Relaxed structures: Ba2Pd4SnSb3

In Ba2Pd4SnSb3, one Pd atom in 12 (site 2 of 3) was replaced by Ni or Pt. All runs used one cell of 30 atoms, in which the atoms and the lattice relaxed.

Ba2Pd4SnSb3 (C222), relaxed in r2SCAN:
{"group": "C222", "cell": {"a": 6.696, "b": 6.711, "c": 10.881}, "sites": [["Ba", "4k", 0.25, 0.25, 0.2439], ["Pd", "2a", 0, 0, 0], ["Pd", "2b", 0, 0.5, 0], ["Pd", "4k", 0.25, 0.25, 0.6259], ["Sb", "2d", 0, 0, 0.5], ["Sb", "4k", 0.25, 0.25, 0.877], ["Sn", "2c", 0, 0.5, 0.5]]}

Ba2Pd4SnSb3 (C222), relaxed in PBEsol:
{"group": "C222", "cell": {"a": 6.618, "b": 6.633, "c": 10.765}, "sites": [["Ba", "4k", 0.25, 0.25, 0.2442], ["Pd", "2a", 0, 0, 0], ["Pd", "2b", 0, 0.5, 0], ["Pd", "4k", 0.25, 0.25, 0.6272], ["Sb", "2d", 0, 0, 0.5], ["Sb", "4k", 0.25, 0.25, 0.8764], ["Sn", "2c", 0, 0.5, 0.5]]}

Ba2Pd4SnSb3 (C222), relaxed in r2SCAN+rVV10:
{"group": "C222", "cell": {"a": 6.658, "b": 6.674, "c": 10.827}, "sites": [["Ba", "4k", 0.25, 0.25, 0.2441], ["Pd", "2a", 0, 0, 0], ["Pd", "2b", 0, 0.5, 0], ["Pd", "4k", 0.25, 0.25, 0.6262], ["Sb", "2d", 0, 0, 0.5], ["Sb", "4k", 0.25, 0.25, 0.8766], ["Sn", "2c", 0, 0.5, 0.5]]}

Ba2Pd4SnSb3 (C222), relaxed in HSE06:
{"group": "C222", "cell": {"a": 6.668, "b": 6.687, "c": 10.883}, "sites": [["Ba", "4k", 0.25, 0.25, 0.2439], ["Pd", "2a", 0, 0, 0], ["Pd", "2b", 0, 0.5, 0], ["Pd", "4k", 0.25, 0.25, 0.627], ["Sb", "2d", 0, 0, 0.5], ["Sb", "4k", 0.25, 0.25, 0.8784], ["Sn", "2c", 0, 0.5, 0.5]]}

Ba2Pd4SnSb3 (C222), relaxed in HSEsol:
{"group": "C222", "cell": {"a": 6.594, "b": 6.614, "c": 10.754}, "sites": [["Ba", "4k", 0.25, 0.25, 0.2444], ["Pd", "2a", 0, 0, 0], ["Pd", "2b", 0, 0.5, 0], ["Pd", "4k", 0.25, 0.25, 0.627], ["Sb", "2d", 0, 0, 0.5], ["Sb", "4k", 0.25, 0.25, 0.8778], ["Sn", "2c", 0, 0.5, 0.5]]}

Ni substituting for Pd (site 2 of 3) in Ba2Pd4SnSb3 (C222), 1 in 12, relaxed in r2SCAN:
{"group": "C222", "cell": {"a": 6.673, "b": 20.065, "c": 10.872}, "sites": [["Ba", "4k", 0.25, 0.25, 0.7583], ["Ba", "8l", 0.2454, 0.0838, 0.2439], ["Ni", "2b", 0, 0.5, 0], ["Pd", "2a", 0, 0, 0], ["Pd", "4g", 0, 0.1626, 0], ["Pd", "4g", 0, 0.3326, 0], ["Pd", "4k", 0.25, 0.25, 0.3726], ["Pd", "8l", 0.249, 0.4167, 0.6273], ["Sb", "2d", 0, 0, 0.5], ["Sb", "4h", 0, 0.3332, 0.5], ["Sb", "4k", 0.25, 0.25, 0.1213], ["Sb", "8l", 0.2357, 0.4207, 0.8799], ["Sn", "2c", 0, 0.5, 0.5], ["Sn", "4h", 0, 0.1669, 0.5]]}

Ni substituting for Pd (site 2 of 3) in Ba2Pd4SnSb3 (C222), 1 in 12, relaxed in PBEsol:
{"group": "C222", "cell": {"a": 6.596, "b": 19.832, "c": 10.754}, "sites": [["Ba", "4k", 0.25, 0.25, 0.758], ["Ba", "8l", 0.2458, 0.0837, 0.2441], ["Ni", "2b", 0, 0.5, 0], ["Pd", "2a", 0, 0, 0], ["Pd", "4g", 0, 0.1624, 0], ["Pd", "4g", 0, 0.3329, 0], ["Pd", "4k", 0.25, 0.25, 0.3709], ["Pd", "8l", 0.2493, 0.4166, 0.6287], ["Sb", "2d", 0, 0, 0.5], ["Sb", "4h", 0, 0.3332, 0.5], ["Sb", "4k", 0.25, 0.25, 0.1215], ["Sb", "8l", 0.2362, 0.4206, 0.8789], ["Sn", "2c", 0, 0.5, 0.5], ["Sn", "4h", 0, 0.167, 0.5]]}

Ni substituting for Pd (site 2 of 3) in Ba2Pd4SnSb3 (C222), 1 in 12, relaxed in r2SCAN+rVV10:
{"group": "C222", "cell": {"a": 6.637, "b": 19.952, "c": 10.816}, "sites": [["Ba", "4k", 0.25, 0.25, 0.7582], ["Ba", "8l", 0.2454, 0.0838, 0.2442], ["Ni", "2b", 0, 0.5, 0], ["Pd", "2a", 0, 0, 0], ["Pd", "4g", 0, 0.1624, 0], ["Pd", "4g", 0, 0.3328, 0], ["Pd", "4k", 0.25, 0.25, 0.3719], ["Pd", "8l", 0.2491, 0.4167, 0.6277], ["Sb", "2d", 0, 0, 0.5], ["Sb", "4h", 0, 0.3332, 0.5], ["Sb", "4k", 0.25, 0.25, 0.1214], ["Sb", "8l", 0.2357, 0.4207, 0.8793], ["Sn", "2c", 0, 0.5, 0.5], ["Sn", "4h", 0, 0.167, 0.5]]}

Ni substituting for Pd (site 2 of 3) in Ba2Pd4SnSb3 (C222), 1 in 12, relaxed in HSE06:
{"group": "C222", "cell": {"a": 6.654, "b": 19.99, "c": 10.86}, "sites": [["Ba", "4k", 0.25, 0.25, 0.7581], ["Ba", "8l", 0.2454, 0.0837, 0.2439], ["Ni", "2b", 0, 0.5, 0], ["Pd", "2a", 0, 0, 0], ["Pd", "4g", 0, 0.1628, 0], ["Pd", "4g", 0, 0.3325, 0], ["Pd", "4k", 0.25, 0.25, 0.3712], ["Pd", "8l", 0.2491, 0.4167, 0.6286], ["Sb", "2d", 0, 0, 0.5], ["Sb", "4h", 0, 0.3332, 0.5], ["Sb", "4k", 0.25, 0.25, 0.1197], ["Sb", "8l", 0.2346, 0.4209, 0.8821], ["Sn", "2c", 0, 0.5, 0.5], ["Sn", "4h", 0, 0.1669, 0.5]]}

Ni substituting for Pd (site 2 of 3) in Ba2Pd4SnSb3 (C222), 1 in 12, relaxed in HSEsol:
{"group": "C222", "cell": {"a": 6.581, "b": 19.77, "c": 10.731}, "sites": [["Ba", "4k", 0.25, 0.25, 0.7574], ["Ba", "8l", 0.2453, 0.0836, 0.2441], ["Ni", "2b", 0, 0.5, 0], ["Pd", "2a", 0, 0, 0], ["Pd", "4g", 0, 0.163, 0], ["Pd", "4g", 0, 0.3321, 0], ["Pd", "4k", 0.25, 0.25, 0.3717], ["Pd", "8l", 0.2492, 0.4167, 0.6286], ["Sb", "2d", 0, 0, 0.5], ["Sb", "4h", 0, 0.3334, 0.5], ["Sb", "4k", 0.25, 0.25, 0.1208], ["Sb", "8l", 0.2344, 0.4208, 0.8814], ["Sn", "2c", 0, 0.5, 0.5], ["Sn", "4h", 0, 0.1668, 0.5]]}

Pt substituting for Pd (site 2 of 3) in Ba2Pd4SnSb3 (C222), 1 in 12, relaxed in r2SCAN:
{"group": "C222", "cell": {"a": 6.696, "b": 20.138, "c": 10.874}, "sites": [["Ba", "4k", 0.25, 0.25, 0.7567], ["Ba", "8l", 0.2492, 0.0835, 0.2443], ["Pd", "2a", 0, 0, 0], ["Pd", "4g", 0, 0.165, 0], ["Pd", "4g", 0, 0.3328, 0], ["Pd", "4k", 0.25, 0.25, 0.374], ["Pd", "8l", 0.2495, 0.4167, 0.6259], ["Pt", "2b", 0, 0.5, 0], ["Sb", "2d", 0, 0, 0.5], ["Sb", "4h", 0, 0.3332, 0.5], ["Sb", "4k", 0.25, 0.25, 0.1226], ["Sb", "8l", 0.2463, 0.4177, 0.8772], ["Sn", "2c", 0, 0.5, 0.5], ["Sn", "4h", 0, 0.1667, 0.5]]}

Pt substituting for Pd (site 2 of 3) in Ba2Pd4SnSb3 (C222), 1 in 12, relaxed in PBEsol:
{"group": "C222", "cell": {"a": 6.619, "b": 19.903, "c": 10.765}, "sites": [["Ba", "4k", 0.25, 0.25, 0.7563], ["Ba", "8l", 0.2497, 0.0835, 0.2445], ["Pd", "2a", 0, 0, 0], ["Pd", "4g", 0, 0.1654, 0], ["Pd", "4g", 0, 0.333, 0], ["Pd", "4k", 0.25, 0.25, 0.3724], ["Pd", "8l", 0.2497, 0.4166, 0.6271], ["Pt", "2b", 0, 0.5, 0], ["Sb", "2d", 0, 0, 0.5], ["Sb", "4h", 0, 0.3332, 0.5], ["Sb", "4k", 0.25, 0.25, 0.1231], ["Sb", "8l", 0.2477, 0.4173, 0.8761], ["Sn", "2c", 0, 0.5, 0.5], ["Sn", "4h", 0, 0.1667, 0.5]]}

Pt substituting for Pd (site 2 of 3) in Ba2Pd4SnSb3 (C222), 1 in 12, relaxed in r2SCAN+rVV10:
{"group": "C222", "cell": {"a": 6.659, "b": 20.025, "c": 10.822}, "sites": [["Ba", "4k", 0.25, 0.25, 0.7564], ["Ba", "8l", 0.2492, 0.0835, 0.2445], ["Pd", "2a", 0, 0, 0], ["Pd", "4g", 0, 0.1652, 0], ["Pd", "4g", 0, 0.3327, 0], ["Pd", "4k", 0.25, 0.25, 0.3735], ["Pd", "8l", 0.2496, 0.4166, 0.6263], ["Pt", "2b", 0, 0.5, 0], ["Sb", "2d", 0, 0, 0.5], ["Sb", "4h", 0, 0.3332, 0.5], ["Sb", "4k", 0.25, 0.25, 0.1231], ["Sb", "8l", 0.2466, 0.4175, 0.8767], ["Sn", "2c", 0, 0.5, 0.5], ["Sn", "4h", 0, 0.1667, 0.5]]}

Pt substituting for Pd (site 2 of 3) in Ba2Pd4SnSb3 (C222), 1 in 12, relaxed in HSE06:
{"group": "C222", "cell": {"a": 6.667, "b": 20.055, "c": 10.884}, "sites": [["Ba", "4k", 0.25, 0.25, 0.7568], ["Ba", "8l", 0.2492, 0.0837, 0.2445], ["Pd", "2a", 0, 0, 0], ["Pd", "4g", 0, 0.1649, 0], ["Pd", "4g", 0, 0.333, 0], ["Pd", "4k", 0.25, 0.25, 0.3724], ["Pd", "8l", 0.2497, 0.4166, 0.6271], ["Pt", "2b", 0, 0.5, 0], ["Sb", "2d", 0, 0, 0.5], ["Sb", "4h", 0, 0.3332, 0.5], ["Sb", "4k", 0.25, 0.25, 0.1209], ["Sb", "8l", 0.2458, 0.4179, 0.8783], ["Sn", "2c", 0, 0.5, 0.5], ["Sn", "4h", 0, 0.1668, 0.5]]}

Pt substituting for Pd (site 2 of 3) in Ba2Pd4SnSb3 (C222), 1 in 12, relaxed in HSEsol:
{"group": "C222", "cell": {"a": 6.594, "b": 19.845, "c": 10.755}, "sites": [["Ba", "4k", 0.25, 0.25, 0.7567], ["Ba", "8l", 0.2493, 0.0837, 0.245], ["Pd", "2a", 0, 0, 0], ["Pd", "4g", 0, 0.1646, 0], ["Pd", "4g", 0, 0.3337, 0], ["Pd", "4k", 0.25, 0.25, 0.372], ["Pd", "8l", 0.2496, 0.4165, 0.6266], ["Pt", "2b", 0, 0.5, 0], ["Sb", "2d", 0, 0, 0.5], ["Sb", "4h", 0, 0.333, 0.5], ["Sb", "4k", 0.25, 0.25, 0.1208], ["Sb", "8l", 0.2466, 0.4179, 0.8771], ["Sn", "2c", 0, 0.5, 0.5], ["Sn", "4h", 0, 0.1669, 0.5]]}
